Relaxed structures: Mo3Ge2Si4

Films of Mo3Ge2Si4 were cut with (001), (110) or (101) faces. Each has the bulk's composition, and bare surfaces. Indices refer to the conventional cell of the ordered crystal (I4/mmm). On the tetragonal axes of the simpler crystal in which Si and Ge aren't told apart, (001) is of the type {001}, (110) is of the type {110} and (101) is of the type {301}. The in-plane lattice was held at the bulk's, and all atoms relaxed.

The (001) surface of Mo3Ge2Si4 (I4/mmm), 11.9 Å film, relaxed in r2SCAN:
9
Lattice="3.2413 0 0 0 3.2413 0 0 0 23.5924" pbc="T T F"
Si 0 0 6.598
Mo 1.621 1.621 7.794
Si 0 0 9.074
Ge 1.621 1.621 10.443
Mo 0 0 11.796
Ge 1.621 1.621 13.15
Si 0 0 14.519
Mo 1.621 1.621 15.798
Si 0 0 16.994

The (001) surface of Mo3Ge2Si4 (I4/mmm), 11.9 Å film, relaxed in PBEsol:
9
Lattice="3.2268 0 0 0 3.2268 0 0 0 23.5924" pbc="T T F"
Si 0 0 6.592
Mo 1.613 1.613 7.787
Si 0 0 9.072
Ge 1.613 1.613 10.439
Mo 0 0 11.796
Ge 1.613 1.613 13.153
Si 0 0 14.521
Mo 1.613 1.613 15.806
Si 0 0 17

The (110) surface of Mo3Ge2Si4 (I4/mmm), 9.1 Å film, relaxed in r2SCAN:
36
Lattice="4.5839 0 0 -2.2919 11.9174 0 0 0 19.8451" pbc="T T F"
Ge 2.292 1.321 6.345
Ge 0 10.597 6.345
Mo 0 0 6.542
Si 0 2.803 6.508
Si 2.292 9.115 6.508
Mo 2.292 4.042 6.619
Si 0 5.295 6.57
Si 2.292 6.622 6.57
Mo 0 7.876 6.619
Mo 2.292 0 8.739
Ge 0 1.339 8.748
Si 2.292 2.724 8.737
Si 0 9.194 8.737
Ge 2.292 10.578 8.748
Mo 0 4.011 8.817
Si 2.292 5.299 8.786
Si 0 6.619 8.786
Mo 2.292 7.907 8.817
Mo 2.292 4.011 11.028
Mo 0 7.907 11.028
Mo 0 0 11.106
Ge 2.292 1.339 11.097
Si 0 2.724 11.108
Si 0 5.299 11.059
Si 2.292 6.619 11.059
Si 2.292 9.194 11.108
Ge 0 10.578 11.097
Mo 0 4.042 13.226
Mo 2.292 7.876 13.226
Mo 2.292 0 13.303
Si 2.292 2.803 13.337
Si 2.292 5.295 13.275
Si 0 6.622 13.275
Si 0 9.115 13.337
Ge 0 1.321 13.5
Ge 2.292 10.597 13.5

The (110) surface of Mo3Ge2Si4 (I4/mmm), 9.1 Å film, relaxed in PBEsol:
36
Lattice="4.5634 0 0 -2.2817 11.9112 0 0 0 19.8451" pbc="T T F"
Ge 2.282 1.324 6.359
Ge 0 10.587 6.359
Si 0 2.786 6.517
Si 2.282 9.125 6.517
Mo 0 0 6.565
Mo 2.282 4.035 6.633
Si 0 5.29 6.57
Si 2.282 6.622 6.57
Mo 0 7.876 6.633
Mo 2.282 0 8.749
Si 2.282 2.716 8.742
Si 0 9.195 8.742
Ge 0 1.341 8.76
Mo 0 4.008 8.823
Si 2.282 5.297 8.789
Si 0 6.614 8.789
Mo 2.282 7.904 8.823
Ge 2.282 10.57 8.76
Mo 2.282 4.008 11.022
Mo 0 7.904 11.022
Mo 0 0 11.096
Ge 2.282 1.341 11.085
Si 0 2.716 11.103
Si 0 5.297 11.056
Si 2.282 6.614 11.056
Si 2.282 9.195 11.103
Ge 0 10.57 11.085
Mo 0 4.035 13.212
Mo 2.282 7.876 13.212
Mo 2.282 0 13.28
Si 2.282 2.786 13.328
Si 2.282 5.29 13.275
Si 0 6.622 13.275
Si 0 9.125 13.328
Ge 0 1.324 13.486
Ge 2.282 10.587 13.486

The (101) surface of Mo3Ge2Si4 (I4/mmm), 9.6 Å film, relaxed in r2SCAN:
27
Lattice="3.2413 0 0 -1.6206 12.0271 0 0 0 22.2341" pbc="T T F"
Ge 0 1.342 6.535
Mo 0 3.947 7.019
Si 0 6.438 7.343
Si 0 9.167 7.611
Mo 0 11.812 7.941
Si 1.621 2.475 8.23
Si 1.621 5.004 8.618
Mo 1.621 7.628 8.975
Ge 1.621 10.278 9.285
Ge 0 0.905 9.67
Mo 0 3.538 10.104
Si 0 6.115 10.403
Si 0 8.691 10.74
Mo 0 11.377 11.117
Si 1.621 2.036 11.494
Si 1.621 4.612 11.831
Mo 1.621 7.189 12.13
Ge 1.621 9.822 12.564
Ge 0 0.449 12.949
Mo 0 3.099 13.259
Si 0 5.723 13.616
Si 0 8.252 14.004
Mo 0 10.942 14.293
Si 1.621 1.56 14.623
Si 1.621 4.289 14.891
Mo 1.621 6.78 15.215
Ge 1.621 9.385 15.699

The (101) surface of Mo3Ge2Si4 (I4/mmm), 9.6 Å film, relaxed in PBEsol:
27
Lattice="3.2268 0 0 -1.6134 12.02 0 0 0 22.2341" pbc="T T F"
Ge 0 1.34 6.547
Mo 0 3.936 7.045
Si 0 6.432 7.33
Si 0 9.167 7.612
Mo 0 11.798 7.959
Si 1.613 2.458 8.255
Si 1.613 5.008 8.637
Mo 1.613 7.622 8.987
Ge 1.613 10.269 9.295
Ge 0 0.901 9.682
Mo 0 3.534 10.107
Si 0 6.111 10.401
Si 0 8.691 10.738
Mo 0 11.37 11.117
Si 1.613 2.03 11.496
Si 1.613 4.609 11.833
Mo 1.613 7.187 12.127
Ge 1.613 9.82 12.552
Ge 0 0.452 12.939
Mo 0 3.099 13.247
Si 0 5.713 13.598
Si 0 8.263 13.979
Mo 0 10.943 14.275
Si 1.613 1.554 14.622
Si 1.613 4.288 14.904
Mo 1.613 6.785 15.189
Ge 1.613 9.38 15.687
